Relaxed structures: W3Mo

Superlattices of W3Mo and W3Re were built with (001) interfaces. Each has n planes of Mo and then n of Re, and n was varied. Each stands free: its atoms and lattice relaxed, so the two kinds of layer share one in-plane lattice. The two pure crystals are given unstrained, in the same structure.

W3Mo (P42/mmc), relaxed in PBE (GPAW):
{"group": "P4_2/mmc", "cell": {"a": 5.085, "c": 5.038}, "sites": [["Mo", "2e", 0, 0, 0.25], ["W", "2c", 0, 0.5, 0], ["W", "4k", 0.2502, 0.5, 0.5]]}
